InAl2PSb2 (Imm2)

This crystal was derived from GaAl2PSb2 (Imm2; itself made from AlSb by substitution) by replacing Ga by In.

We optimised the atoms and lattice with plane-wave r2SCAN in our DFT code, keeping the symmetry. We then ran the hybrid HSE06 (our DFT code) on the result. For comparison we relaxed it with PBEsol (our DFT code).

Computing times, on virtual CPUs of a shared AMD EPYC server
Method | k-points | One run
r2SCAN (our DFT code) | 6×6×6 | 72 s on 1 CPU
r2SCAN (VASP) | 6×6×6 | not given
PBEsol (our DFT code) | 6×6×6 | 46 s on 1 CPU
rSCAN (GPAW) | 6×6×6 | not given
mTASK (VASP) | 6×6×6 | not given
HISS (our DFT code) | 4×4×4 | 88 s on 1 CPU
HSE06 (our DFT code) | 6×6×6 | 1.8 min on 4 CPUs
One run is the wall time to compute the 6-atom cell from scratch, at fixed geometry with those k-points, plus any analysis of its bands, orbitals and charges, which differs between methods.

Spin-orbit coupling is left out of the properties listed below, though the crystal holds Sb. The formation energy's elemental references include orthorhombic P. The hardness isn't simulated, but is estimated as 0.151 times the shear modulus, by Teter's empirical rule. In tests on known covalent crystals, that was typically within 20% of the measured hardness, and at times 50% off. It leaves out the hardening of real samples by alloying, dopants and other defects.

data_InAl2PSb2
_symmetry_space_group_name_H-M 'Imm2'
_symmetry_Int_Tables_number 44
_cell_length_a 4.311
_cell_length_b 12.801
_cell_length_c 6.072
_cell_angle_alpha 90
_cell_angle_beta 90
_cell_angle_gamma 90
loop_
_atom_site_label
_atom_site_fract_x
_atom_site_fract_y
_atom_site_fract_z
Al1 0 0.3454 0.9851
P1 0.5 0 0.2707
In1 0 0 0.0307
Sb1 0 0.1719 0.7392

Al has 1 P at 2.37 and 3 Sb at 2.66 to 2.68 Å; In has 2 P at 2.60 and 2 Sb at 2.82 Å.

Property | Method and value
Band gap (eV) | r2SCAN gives 1.23, HSE06 gives 1.56, PBEsol gives 0.87
Formation energy (eV/atom) | r2SCAN gives −0.350, PBEsol gives −0.195
Volume per atom (Å³) | r2SCAN gives 27.93, PBEsol gives 27.60
Bulk modulus (GPa) | PBEsol gives 58
Vickers hardness estimate (GPa) | PBEsol gives 4.5
Harmonic-mean electron mass (m_e) | r2SCAN gives 0.210

In r2SCAN the gap is indirect; the valence edge is mainly Sb p.

At 0 K, PBEsol finds no imaginary vibration at the zone centre.